Relaxed structures: AuCuSi

In AuCuSi, one Cu atom in 8 was replaced by Co or Pt. All runs used one cell of 24 atoms, in which the atoms and the lattice relaxed.

AuCuSi (F-43m), relaxed in r2SCAN+rVV10:
{"group": "F-43m", "cell": {"a": 5.724}, "sites": [["Au", "4b", 0, 0, 0.5], ["Cu", "4a", 0, 0, 0], ["Si", "4d", 0.25, 0.25, 0.75]]}

AuCuSi (F-43m), relaxed in HSE06:
{"group": "F-43m", "cell": {"a": 5.772}, "sites": [["Au", "4b", 0, 0, 0.5], ["Cu", "4a", 0, 0, 0], ["Si", "4d", 0.25, 0.25, 0.75]]}

AuCuSi (F-43m), relaxed in HSE12s:
{"group": "F-43m", "cell": {"a": 5.781}, "sites": [["Au", "4b", 0, 0, 0.5], ["Cu", "4a", 0, 0, 0], ["Si", "4d", 0.25, 0.25, 0.75]]}

Co substituting for Cu in AuCuSi (F-43m), 1 in 8, relaxed in r2SCAN:
{"group": "F-43m", "cell": {"a": 11.449}, "sites": [["Au", "4c", 0.25, 0.25, 0.25], ["Au", "4d", 0.25, 0.25, 0.75], ["Au", "24f", 0, 0, 0.2503], ["Co", "4a", 0, 0, 0], ["Cu", "4b", 0, 0, 0.5], ["Cu", "24g", 0.0018, 0.25, 0.25], ["Si", "16e", 0.1203, 0.1203, 0.1203], ["Si", "16e", 0.1253, 0.1253, 0.6253]]}

Co substituting for Cu in AuCuSi (F-43m), 1 in 8, relaxed in PBEsol:
{"group": "F-43m", "cell": {"a": 11.395}, "sites": [["Au", "4c", 0.25, 0.25, 0.25], ["Au", "4d", 0.25, 0.25, 0.75], ["Au", "24f", 0, 0, 0.2503], ["Co", "4a", 0, 0, 0], ["Cu", "4b", 0, 0, 0.5], ["Cu", "24g", 0.0017, 0.25, 0.25], ["Si", "16e", 0.1206, 0.1206, 0.1206], ["Si", "16e", 0.1252, 0.1252, 0.6252]]}

Co substituting for Cu in AuCuSi (F-43m), 1 in 8, relaxed in r2SCAN+rVV10:
{"group": "F-43m", "cell": {"a": 11.407}, "sites": [["Au", "4c", 0.25, 0.25, 0.25], ["Au", "4d", 0.25, 0.25, 0.75], ["Au", "24f", 0, 0, 0.2502], ["Co", "4a", 0, 0, 0], ["Cu", "4b", 0, 0, 0.5], ["Cu", "24g", 0.0016, 0.25, 0.25], ["Si", "16e", 0.1205, 0.1205, 0.1205], ["Si", "16e", 0.1252, 0.1252, 0.6252]]}

Co substituting for Cu in AuCuSi (F-43m), 1 in 8, relaxed in HSE06:
{"group": "F-43m", "cell": {"a": 11.49}, "sites": [["Au", "4c", 0.25, 0.25, 0.25], ["Au", "4d", 0.25, 0.25, 0.75], ["Au", "24f", 0, 0, 0.2487], ["Co", "4a", 0, 0, 0], ["Cu", "4b", 0, 0, 0.5], ["Cu", "24g", 0.0016, 0.25, 0.25], ["Si", "16e", 0.1195, 0.1195, 0.1195], ["Si", "16e", 0.1248, 0.1248, 0.6248]]}

Co substituting for Cu in AuCuSi (F-43m), 1 in 8, relaxed in HSE12s:
{"group": "F-43m", "cell": {"a": 11.505}, "sites": [["Au", "4c", 0.25, 0.25, 0.25], ["Au", "4d", 0.25, 0.25, 0.75], ["Au", "24f", 0, 0, 0.2457], ["Co", "4a", 0, 0, 0], ["Cu", "4b", 0, 0, 0.5], ["Cu", "24g", 0, 0.25, 0.25], ["Si", "16e", 0.1213, 0.1213, 0.1213], ["Si", "16e", 0.1235, 0.1235, 0.6235]]}

Pt substituting for Cu in AuCuSi (F-43m), 1 in 8, relaxed in r2SCAN:
{"group": "F-43m", "cell": {"a": 11.517}, "sites": [["Au", "4c", 0.25, 0.25, 0.25], ["Au", "4d", 0.25, 0.25, 0.75], ["Au", "24f", 0, 0, 0.2543], ["Cu", "4b", 0, 0, 0.5], ["Cu", "24g", 0.0017, 0.25, 0.25], ["Pt", "4a", 0, 0, 0], ["Si", "16e", 0.1239, 0.1239, 0.1239], ["Si", "16e", 0.1263, 0.1263, 0.6263]]}

Pt substituting for Cu in AuCuSi (F-43m), 1 in 8, relaxed in PBEsol:
{"group": "F-43m", "cell": {"a": 11.461}, "sites": [["Au", "4c", 0.25, 0.25, 0.25], ["Au", "4d", 0.25, 0.25, 0.75], ["Au", "24f", 0, 0, 0.2537], ["Cu", "4b", 0, 0, 0.5], ["Cu", "24g", 0.0013, 0.25, 0.25], ["Pt", "4a", 0, 0, 0], ["Si", "16e", 0.1244, 0.1244, 0.1244], ["Si", "16e", 0.1261, 0.1261, 0.6261]]}

Pt substituting for Cu in AuCuSi (F-43m), 1 in 8, relaxed in r2SCAN+rVV10:
{"group": "F-43m", "cell": {"a": 11.474}, "sites": [["Au", "4c", 0.25, 0.25, 0.25], ["Au", "4d", 0.25, 0.25, 0.75], ["Au", "24f", 0, 0, 0.2542], ["Cu", "4b", 0, 0, 0.5], ["Cu", "24g", 0.0015, 0.25, 0.25], ["Pt", "4a", 0, 0, 0], ["Si", "16e", 0.1241, 0.1241, 0.1241], ["Si", "16e", 0.1262, 0.1262, 0.6262]]}

Pt substituting for Cu in AuCuSi (F-43m), 1 in 8, relaxed in HSE06:
{"group": "F-43m", "cell": {"a": 11.562}, "sites": [["Au", "4c", 0.25, 0.25, 0.25], ["Au", "4d", 0.25, 0.25, 0.75], ["Au", "24f", 0, 0, 0.2539], ["Cu", "4b", 0, 0, 0.5], ["Cu", "24g", 0.0019, 0.25, 0.25], ["Pt", "4a", 0, 0, 0], ["Si", "16e", 0.123, 0.123, 0.123], ["Si", "16e", 0.1263, 0.1263, 0.6263]]}

Pt substituting for Cu in AuCuSi (F-43m), 1 in 8, relaxed in HSE12s:
{"group": "F-43m", "cell": {"a": 11.577}, "sites": [["Au", "4c", 0.25, 0.25, 0.25], ["Au", "4d", 0.25, 0.25, 0.75], ["Au", "24f", 0, 0, 0.2542], ["Cu", "4b", 0, 0, 0.5], ["Cu", "24g", 0.0021, 0.25, 0.25], ["Pt", "4a", 0, 0, 0], ["Si", "16e", 0.1223, 0.1223, 0.1223], ["Si", "16e", 0.1264, 0.1264, 0.6264]]}
